Magnetic moments of Li2Ag2VO4 (Amm2)

The starting structure is that of Li4TiO4 (Cmcm), with Ti replaced by V, and the Li on one of its sites replaced by Ag.

Method
VASP relaxed the atoms and the lattice in PBE+U, with PBE PAW potentials (Li_sv, O, V_pv, Ag), a 520 eV cutoff, Gaussian smearing of 0.05 eV, U = 3.25 eV on V d and 4×4×4 k-points along the computed cell's own vectors. r2SCAN was run once at that geometry, with no U, from the same starting spins. The spins are collinear and spin–orbit coupling is left out, so no moment has an orbital part. An atom's moment is the part within a sphere round it, so the atoms' moments needn't add up to the cell's. In a test, a search of spin orders like the one below ended with antiparallel spins for three in four known antiferromagnets, and with parallel ones for seven in eight ferromagnets.

Computing times, on virtual CPUs of a shared server
Method | k-points | Work | Runs | Total CPU time
PBE+U (VASP) | 4×4×4 | 1 cell of 18 atoms, relaxed | 27 | 5.1 h
r2SCAN (VASP) | 4×4×4 | 1 cell of 18 atoms, fixed geometry | 1 | 34 min
A total includes any relaxation, mostly from another method's geometry, and further runs for band edges, spin states, other properties or references, whose cells and meshes can differ.

A machine-learned potential finds that the relaxed structure, once disturbed, distorts and gains about 54 meV per atom or more. In a metal, r2SCAN tends to overstate moments. The PBE+U formation energy is against the pure elements, each relaxed by the same method but with no U on V. It includes the fitted corrections of Wang et al. (2021) that the Materials Project uses: −0.687 eV for each O and −1.700 eV for each V. In a test on known compounds, such values lay typically 0.05 eV per atom from measured enthalpies, and over 0.18 in one case of ten. It doesn't show whether the crystal is stable against other compounds.

Results
Net spin moment of the 18-atom cell: PBE+U gives 0.00 μB, r2SCAN gives 0.00 μB
Formation energy: PBE+U gives −1.627 eV/atom
Volume: PBE+U gives 14.67 Å³ per atom

In PBE+U the state given has no atom with a moment of 0.1 μB or more, and no gap or one of under 0.1 eV. Its spins started with sizes of 3 μB on V. The crystal was first relaxed from a start with parallel spins, and one other pattern of signs was then tried at that geometry. That lay 4 meV per atom of V below the first state, so it was relaxed in its turn and is the one given. The first had parallel spins, with a net moment of 1.97 μB for this cell. So small a difference leaves the true order open. The relaxation kept the symmetry of the atoms and their starting spins. Any distortions of under 0.02 Å were then averaged out. The crystal started in the space group Cmcm and ended in Amm2. That change may belong to this one state at 0 K, and need not be seen in a sample.

Structure
The crystal is orthorhombic, Amm2 (No. 38), with a = 5.850 Å, b = 9.263 Å, c = 9.743 Å. These and the sites are of the conventional cell, and the computed one has 18 atoms.

Element | Site | Position | Spin moment in PBE+U (μB) | Spin moment in r2SCAN (μB)
Li | 4e | 1/2, 0.1250, 0.3234 | 0.00 | 0.00
Li | 4d | 0, 0.3740, 0.1773 | 0.00 | 0.00
O | 4e | 1/2, 0.3474, 0.0204 | 0.00 | 0.00
O | 4d | 0, 0.1578, 0.4809 | 0.00 | 0.00
O | 4c | 0.2511, 0, 0.7268 | 0.00 | 0.00
O | 4c | 0.2451, 0, 0.2764 | 0.00 | 0.00
V | 2b | 1/2, 0, 0.6265 | 0.00 | 0.00
V | 2a | 0, 0, 0.3783 | 0.00 | 0.00
Ag | 8f | 0.2583, 0.3581, 0.4962 | 0.00 | 0.00